Relaxed structures: Sr3Ir2O7

One point defect at a time was put into Sr3Ir2O7: Sr vacancy (8-fold site); Ir vacancy. The perfect cell has 48 atoms. Its lattice was held, and the atoms relaxed.

Sr3Ir2O7 (Ccce), relaxed in r2SCAN:
{"group": "Ccce", "origin": 2, "cell": {"a": 5.504, "b": 20.949, "c": 5.504}, "sites": [["Ir", "8f", 0, 0.1529, 0.75], ["O", "4b", 0, 0.25, 0.75], ["O", "8f", 0, 0.0561, 0.75], ["O", "16i", 0.1921, 0.1534, 0.0579], ["Sr", "4a", 0, 0.25, 0.25], ["Sr", "8f", 0, 0.0628, 0.25]]}

Sr3Ir2O7 (Ccce), relaxed in PBEsol:
{"group": "Ccce", "origin": 2, "cell": {"a": 5.469, "b": 20.856, "c": 5.469}, "sites": [["Ir", "8f", 0, 0.1528, 0.75], ["O", "4b", 0, 0.25, 0.75], ["O", "8f", 0, 0.056, 0.75], ["O", "16i", 0.1891, 0.1533, 0.0609], ["Sr", "4a", 0, 0.25, 0.25], ["Sr", "8f", 0, 0.0623, 0.25]]}

A neutral Sr vacancy (8-fold site) in Sr3Ir2O7 (Ccce), 48-atom cell, relaxed in r2SCAN:
{"group": "C2", "cell": {"a": 11.008, "b": 11.008, "c": 10.83, "beta": 104.72}, "sites": [["Ir", "4c", 0.0473, 0.4965, 0.1899], ["Ir", "4c", 0.0477, 0.0035, 0.1898], ["Ir", "4c", 0.199, 0.2502, 0.8105], ["Ir", "4c", 0.2058, 0.7498, 0.8095], ["O", "2a", 0, 0.5172, 0], ["O", "2a", 0, 0.9824, 0], ["O", "4c", 0.0504, 0.1521, 0.8102], ["O", "4c", 0.051, 0.6497, 0.8033], ["O", "4c", 0.0954, 0.4955, 0.3852], ["O", "4c", 0.0973, 0.005, 0.3848], ["O", "4c", 0.1018, 0.9017, 0.8013], ["O", "4c", 0.1069, 0.4043, 0.8105], ["O", "4c", 0.1462, 0.3483, 0.1912], ["O", "4c", 0.1491, 0.2508, 0.6153], ["O", "4c", 0.1494, 0.8502, 0.1967], ["O", "4c", 0.1581, 0.7488, 0.6138], ["O", "4c", 0.2011, 0.5985, 0.1979], ["O", "4c", 0.2019, 0.0956, 0.1896], ["O", "4c", 0.2324, 0.7504, 0.9995], ["Sr", "2a", 0, 0.7498, 0], ["Sr", "4c", 0.0923, 0.2502, 0.372], ["Sr", "4c", 0.0938, 0.7494, 0.372], ["Sr", "4c", 0.1563, 0.4995, 0.6266], ["Sr", "4c", 0.1565, 0.0004, 0.6239], ["Sr", "4c", 0.249, 0.9999, 0.9964]]}

A neutral Sr vacancy (8-fold site) in Sr3Ir2O7 (Ccce), 48-atom cell, relaxed in PBEsol:
{"group": "C2", "cell": {"a": 10.939, "b": 10.938, "c": 10.781, "beta": 104.69}, "sites": [["Ir", "4c", 0.0475, 0.4964, 0.19], ["Ir", "4c", 0.0476, 0.0036, 0.1898], ["Ir", "4c", 0.1989, 0.2501, 0.8104], ["Ir", "4c", 0.2059, 0.7499, 0.8094], ["O", "2a", 0, 0.519, 0], ["O", "2a", 0, 0.9808, 0], ["O", "4c", 0.0485, 0.1543, 0.8115], ["O", "4c", 0.0493, 0.6511, 0.8018], ["O", "4c", 0.0957, 0.4949, 0.3859], ["O", "4c", 0.0973, 0.0056, 0.3852], ["O", "4c", 0.1032, 0.9033, 0.8004], ["O", "4c", 0.1083, 0.4056, 0.811], ["O", "4c", 0.1436, 0.346, 0.1899], ["O", "4c", 0.1483, 0.8488, 0.198], ["O", "4c", 0.1484, 0.2506, 0.6148], ["O", "4c", 0.1587, 0.7489, 0.6134], ["O", "4c", 0.2029, 0.5969, 0.1987], ["O", "4c", 0.2031, 0.0942, 0.189], ["O", "4c", 0.2307, 0.7507, 0.9995], ["Sr", "2a", 0, 0.7498, 0], ["Sr", "4c", 0.0924, 0.2503, 0.3731], ["Sr", "4c", 0.0944, 0.7492, 0.3735], ["Sr", "4c", 0.1562, 0.0005, 0.6225], ["Sr", "4c", 0.1562, 0.4995, 0.6261], ["Sr", "4c", 0.2489, 0.9998, 0.9959]]}

A neutral Ir vacancy in Sr3Ir2O7 (Ccce), 48-atom cell, relaxed in r2SCAN:
47
Lattice="-5.5039 0 -5.5039 5.5039 0 -5.5039 -2.7519 -10.4747 0" pbc="T T T"
O -1.381 -1.569 -9.625
O -3.788 -8.602 -9.313
O 2.464 -0.001 -8.494
Sr -2.743 -6.534 -8.367
O -2.62 -4.038 -8.388
Ir 0.002 -8.458 -8.265
Ir -2.752 -2.031 -8.251
O 0.117 -6.435 -8.208
Sr -0.02 -0.098 -8.08
Sr -0.009 -3.849 -8.012
O -2.951 -0.011 -8.019
O -1.67 -8.35 -7.16
O -4.135 -2.481 -6.885
O -1.412 -2.012 -6.931
O 1.428 -2.009 -6.925
O 1.122 -8.779 -6.605
O -4.466 -8.388 -6.526
Sr 0.076 -6.711 -5.562
Sr -5.511 -6.368 -5.56
O -2.763 -10.27 -5.535
Ir 2.801 -8.561 -5.507
Ir -2.777 -8.36 -5.487
O 2.64 -6.531 -5.538
O 0.022 -4.409 -5.5
O -5.901 -3.96 -5.498
Sr -2.44 -3.832 -5.503
Sr 2.519 -3.827 -5.511
Ir -5.512 -2.023 -5.504
Sr -2.55 -0.095 -5.479
Sr 2.518 -0.126 -5.495
O -5.095 -0.028 -5.489
O -2.826 -6.324 -5.449
O -1.096 -8.478 -4.395
O -6.566 -8.229 -4.431
O -4.137 -2.478 -4.121
O -1.416 -1.969 -4.074
O 1.421 -1.994 -4.074
O -3.815 -8.481 -3.798
Sr -0.004 -3.834 -3.017
Sr 0.029 -0.061 -2.862
Sr -2.753 -6.487 -2.772
O 0.075 -6.438 -2.766
Ir -2.755 -2.012 -2.756
Ir 0.005 -8.449 -2.721
O -2.595 -4.013 -2.63
O -1.708 -8.388 -1.707
O -1.375 -1.552 -1.39

A neutral Ir vacancy in Sr3Ir2O7 (Ccce), 48-atom cell, relaxed in PBEsol:
47
Lattice="-5.4693 0 -5.4692 5.4693 0 -5.4692 -2.7346 -10.4282 0" pbc="T T T"
O -1.063 -8.141 -9.86
O -1.37 -1.526 -9.566
O -3.752 -8.573 -9.239
O -0.312 -10.427 -8.466
Sr -2.718 -6.495 -8.336
O -2.596 -4.024 -8.343
Ir 0.002 -8.425 -8.208
Ir -2.733 -2.022 -8.202
O 0.129 -6.403 -8.144
Sr -0.01 -3.833 -7.955
Sr -0.019 -0.106 -8.017
O -2.953 -0.013 -7.946
O -1.67 -8.3 -7.12
O -1.389 -2.008 -6.878
O 1.406 -2.004 -6.871
O -4.11 -2.5 -6.842
O 1.112 -8.777 -6.558
O -4.46 -8.355 -6.461
O -2.745 -10.23 -5.501
Ir 2.784 -8.527 -5.471
Sr 0.08 -6.682 -5.536
O 2.608 -6.499 -5.511
Sr -5.468 -6.317 -5.538
O 0.02 -4.395 -5.465
O -5.885 -3.932 -5.463
Sr -2.418 -3.817 -5.469
Sr 2.492 -3.813 -5.48
Ir -5.477 -2.006 -5.47
Sr 2.483 -0.14 -5.46
Ir -2.762 -8.316 -5.448
O -2.818 -6.286 -5.402
Sr -2.512 -0.117 -5.447
O -5.025 -0.032 -5.45
O -1.07 -8.446 -4.382
O -4.112 -2.493 -4.097
O -1.393 -1.963 -4.061
O 1.4 -1.99 -4.062
O -3.779 -8.449 -3.755
Sr -0.005 -3.819 -3.011
Sr 0.034 -0.069 -2.853
Sr -2.74 -6.442 -2.759
Ir 0.008 -8.419 -2.701
O 0.085 -6.412 -2.748
Ir -2.736 -1.998 -2.74
O -2.571 -3.996 -2.609
O -1.708 -8.341 -1.708
O -1.364 -1.513 -1.382
